Tm2Co15Al2 (R-3m)

The starting structure is that of Ce2Co15Ga2 (R-3m), with Ce replaced by Tm, and Ga replaced by Al.

Method
VASP relaxed the atoms and the lattice in PBE, with PBE PAW potentials (Al, Co, Tm_3), a 520 eV cutoff, Gaussian smearing of 0.1 eV and 4×4×4 k-points along the computed cell's own vectors. The spins are collinear and spin–orbit coupling is left out, so no moment has an orbital part. An atom's moment is the part within a sphere round it, so the atoms' moments needn't add up to the cell's. In a test, such moments on V to Ni lay typically 0.2 to 0.4 μB from measured ordered moments.

Computing times, on virtual CPUs of a shared server
Method | k-points | Work | Runs | Total CPU time
PBE (VASP) | 4×4×4 | 1 cell of 19 atoms, relaxed | 2 | 32 min
A total includes any relaxation, mostly from another method's geometry, and further runs for band edges, spin states, other properties or references, whose cells and meshes can differ.

The 4f electrons of Tm are frozen in the core, as in Tm³⁺, so no computed moment includes theirs. By Hund's rules the free ion has 7 μB, from spin and orbit together, and a crystal's field can lower that. The PBE formation energy is against the pure elements, each relaxed by the same method, and has no fitted corrections. In a test on known compounds, such values lay typically 0.05 eV per atom from measured enthalpies, and over 0.18 in one case of ten. It doesn't show whether the crystal is stable against other compounds.

Structure
The crystal is trigonal, R-3m (No. 166, hexagonal axes), with a = 8.288 Å, c = 12.188 Å. These and the sites are of the conventional cell, and the computed one has 19 atoms.

Element | Site | Position | Spin moment in PBE, without the 4f electrons of Tm (μB)
Al | 6c | 0, 0, 0.1064 | −0.04
Co | 9d | 0, 1/2, 1/2 | 1.32
Co | 18f | 0, 0.2880, 0 | 1.46
Co | 18h | 0.0016, 0.5008, 0.1481 | 1.34
Tm | 6c | 0, 0, 0.3530 | −0.33

Results
Property | Method and value
Net spin moment of the 19-atom cell, without the 4f electrons of Tm | PBE gives 19.61 μB
Formation energy | PBE gives −0.183 eV/atom
Volume | PBE gives 12.72 Å³ per atom

In PBE the state given has parallel spins, and no gap or one of under 0.1 eV. Its spins started with sizes of 2.5 μB on Co. The crystal was relaxed from a start with parallel spins. No other order was tried, so the true one is left open. The relaxation kept the symmetry of the atoms and their starting spins. Any distortions of under 0.02 Å were then averaged out.